Relaxed structures: RuCo2

Films of RuCo2 were cut with (001) or (100) faces. Each has the bulk's composition, and bare surfaces. Indices refer to the conventional cell of the ordered crystal (C2/m). On the hexagonal axes of the simpler crystal in which Co and Ru aren't told apart, (001) is of the type {10-11} and (100) is of the type {10-12}. The in-plane lattice was held at the bulk's, and all atoms relaxed.

RuCo2 (C2/m), spin-polarized, relaxed in PBEsol (GPAW):
{"group": "C2/m", "cell": {"a": 9.277, "b": 2.581, "c": 5.914, "beta": 104.59}, "sites": [["Co", "4i", 0.0264, 0.5, 0.8127], ["Co", "4i", 0.1912, 0, 0.1295], ["Ru", "4i", 0.1393, 0, 0.5361]]}

The (001) surface of RuCo2 (C2/m), 11.4 Å film, spin-polarized, relaxed in PBEsol (GPAW):
12
Lattice="2.5808 0 0 -1.2904 4.6381 0 0 0 23.9788" pbc="T T F"
Ru 1.29 4.033 6.659
Co 1.29 0.975 7.996
Co 0 3.021 8.417
Co 1.29 4.556 9.851
Co 1.29 1.997 10.22
Ru 0 3.471 11.786
Ru 0 0.985 12.192
Co 1.29 2.459 13.759
Co 0 4.538 14.127
Co 0 1.435 15.562
Co 1.29 3.48 15.983
Ru 1.29 0.422 17.32

The (100) surface of RuCo2 (C2/m), 9.0 Å film, spin-polarized, relaxed in PBEsol (GPAW):
12
Lattice="2.5808 0 0 0 5.9136 0 0 0 20.9047" pbc="T T F"
Co 1.29 4.403 6.65
Ru 1.29 1.915 6.981
Co 0 0.005 7.957
Co 0 3.568 8.455
Ru 1.29 1.664 9.439
Co 1.29 5.066 9.954
Co 0 3.248 10.95
Ru 0 0.737 11.465
Co 1.29 4.746 12.45
Co 1.29 2.396 12.947
Ru 0 0.485 13.924
Co 0 3.911 14.254
